Relaxed structures: La8Ge5Sn

One point defect at a time was put into La8Ge5Sn: Sn-on-Ge antisite (site 1 of 2); La vacancy (3-fold site); Ge interstitial. The perfect cell has 28 atoms. Its lattice was held, and the atoms relaxed.

La8Ge5Sn (I-4), relaxed in r2SCAN:
{"group": "I-4", "cell": {"a": 9.479, "c": 9.467}, "sites": [["Ge", "2d", 0, 0.5, 0.75], ["Ge", "8g", 0.1254, 0.2504, 0.3742], ["La", "8g", 0.065, 0.1867, 0.688], ["La", "8g", 0.0677, 0.3244, 0.0617], ["Sn", "2a", 0, 0, 0]]}

La8Ge5Sn (I-4), relaxed in PBEsol:
{"group": "I-4", "cell": {"a": 9.293, "c": 9.308}, "sites": [["Ge", "2d", 0, 0.5, 0.75], ["Ge", "8g", 0.1261, 0.2498, 0.3732], ["La", "8g", 0.0703, 0.1836, 0.6902], ["La", "8g", 0.0705, 0.3285, 0.0581], ["Sn", "2a", 0, 0, 0]]}

A neutral Sn-on-Ge antisite (site 1 of 2) in La8Ge5Sn (I-4), 28-atom cell, relaxed in r2SCAN:
{"group": "P-4", "cell": {"a": 9.479, "c": 9.467}, "sites": [["Ge", "1d", 0.5, 0.5, 0.5], ["Ge", "4h", 0.1264, 0.7496, 0.6245], ["Ge", "4h", 0.2509, 0.3752, 0.8753], ["La", "4h", 0.0679, 0.6766, 0.9357], ["La", "4h", 0.0685, 0.8232, 0.3137], ["La", "4h", 0.187, 0.4344, 0.561], ["La", "4h", 0.3243, 0.4324, 0.1888], ["Sn", "1a", 0, 0, 0], ["Sn", "2g", 0, 0.5, 0.2506]]}

A neutral Sn-on-Ge antisite (site 1 of 2) in La8Ge5Sn (I-4), 28-atom cell, relaxed in PBEsol:
{"group": "P-4", "cell": {"a": 9.293, "c": 9.308}, "sites": [["Ge", "1d", 0.5, 0.5, 0.5], ["Ge", "4h", 0.1265, 0.7488, 0.6246], ["Ge", "4h", 0.2508, 0.3725, 0.8764], ["La", "4h", 0.0718, 0.8271, 0.3117], ["La", "4h", 0.0721, 0.6729, 0.9384], ["La", "4h", 0.1839, 0.429, 0.5596], ["La", "4h", 0.3284, 0.4288, 0.1923], ["Sn", "1a", 0, 0, 0], ["Sn", "2g", 0, 0.5, 0.2516]]}

A neutral La vacancy (3-fold site) in La8Ge5Sn (I-4), 28-atom cell, relaxed in r2SCAN:
27
Lattice="-9.4792 0 0 0 -9.4792 0 0 0 9.4667" pbc="T T T"
La -8.655 -6.219 0.386
La -0.673 -3.045 0.608
Ge -2.36 -5.882 1.171
Ge -7.137 -3.58 1.409
La -5.354 -6.534 1.845
La -4.103 -2.938 1.824
Ge -4.656 -9.47 2.487
La -7.654 -0.573 2.784
La -1.705 -8.787 2.937
Ge -8.266 -7.052 3.5
Ge -1.244 -2.315 3.528
La -1.544 -5.333 4.141
La -7.693 -4.086 4.511
Sn -4.614 -4.773 4.684
La -4.117 -1.657 5.32
La -5.39 -7.849 5.361
Ge -7.195 -1.075 5.722
Ge -2.383 -8.299 5.92
La -8.874 -7.747 6.463
La -0.693 -1.766 6.483
Ge -0.202 -4.759 7.103
La -3.285 -5.224 7.75
Ge -3.396 -2.221 8.332
Ge -6.023 -7.481 8.391
La -6.486 -1.285 8.638
La -3.102 -8.727 8.904
Sn -9.421 -9.435 9.397

A neutral La vacancy (3-fold site) in La8Ge5Sn (I-4), 28-atom cell, relaxed in PBEsol:
27
Lattice="-9.2934 0 0 0 -9.2934 0 0 0 9.3078" pbc="T T T"
La -8.465 -6.062 0.361
La -0.69 -3.007 0.563
Ge -2.3 -5.768 1.165
Ge -6.994 -3.514 1.43
La -5.275 -6.375 1.836
La -3.978 -2.897 1.82
Ge -4.553 -9.283 2.429
La -7.518 -0.586 2.694
La -1.635 -8.559 2.861
Ge -8.082 -6.918 3.422
Ge -1.197 -2.249 3.456
La -1.471 -5.23 4.098
La -7.565 -3.995 4.483
Sn -4.517 -4.676 4.621
La -5.295 -7.741 5.243
La -4.014 -1.579 5.207
Ge -7.078 -1.057 5.61
Ge -2.328 -8.096 5.833
La -8.656 -7.613 6.353
La -0.738 -1.698 6.378
Ge -0.215 -4.659 6.996
La -3.279 -5.17 7.627
Ge -3.336 -2.189 8.192
Ge -5.918 -7.369 8.252
La -6.359 -1.337 8.485
La -3.064 -8.543 8.782
Sn -9.234 -9.237 9.225

A neutral Ge interstitial in La8Ge5Sn (I-4), 28-atom cell, relaxed in r2SCAN:
29
Lattice="-9.4792 0 0 0 -9.4792 0 0 0 9.4667" pbc="T T T"
Ge -7.245 -8.198 0.361
La -0.672 -2.998 0.602
La -9.082 -6.061 0.803
Ge -7.083 -3.559 1.197
Ge -2.53 -5.843 1.28
La -4.074 -2.965 1.84
La -5.448 -6.461 1.872
Ge -4.62 -0.007 2.498
La -7.648 -0.499 2.837
La -1.715 -8.853 3.03
Ge -1.17 -2.397 3.56
Ge -8.358 -7.022 3.684
La -7.803 -4.024 4.195
La -1.666 -5.4 4.253
Sn -4.745 -4.765 4.815
La -5.311 -7.893 5.224
La -4.062 -1.691 5.328
Ge -7.099 -1.267 5.823
Ge -2.334 -8.294 5.975
La -0.604 -1.77 6.504
La -8.816 -7.727 6.628
Ge -0.035 -4.74 7.204
La -6.577 -4.285 7.671
La -2.999 -5.35 7.756
Ge -5.801 -7.269 8.083
Ge -3.379 -2.339 8.313
La -6.318 -1.148 8.723
La -3.13 -8.798 8.931
Sn -0.065 -9.402 9.425

A neutral Ge interstitial in La8Ge5Sn (I-4), 28-atom cell, relaxed in PBEsol:
29
Lattice="-9.2934 0 0 0 -9.2934 0 0 0 9.3078" pbc="T T T"
La -0.68 -3.002 0.547
La -8.728 -6.071 0.615
Ge -6.72 -8.196 0.812
Ge -2.342 -5.707 1.233
Ge -6.973 -3.477 1.2
La -3.967 -2.837 1.801
La -5.231 -6.027 1.876
Ge -4.665 -9.186 2.304
La -1.735 -8.549 2.887
La -7.67 -0.708 2.891
Ge -1.219 -2.266 3.486
Ge -8.197 -6.967 3.556
La -7.727 -4.036 4.139
La -1.583 -5.25 4.164
Sn -4.642 -4.668 4.772
La -5.312 -7.766 5.168
La -3.981 -1.593 5.183
Ge -6.981 -1.319 5.736
Ge -2.337 -8.12 5.853
La -0.647 -1.715 6.432
La -8.652 -7.64 6.455
Ge -0.036 -4.674 7.011
La -6.406 -4.125 7.51
La -2.953 -5.282 7.593
Ge -5.802 -7.084 8.082
Ge -3.345 -2.296 8.123
La -6.221 -1.179 8.569
La -3.098 -8.57 8.789
Sn -9.278 -9.246 9.303
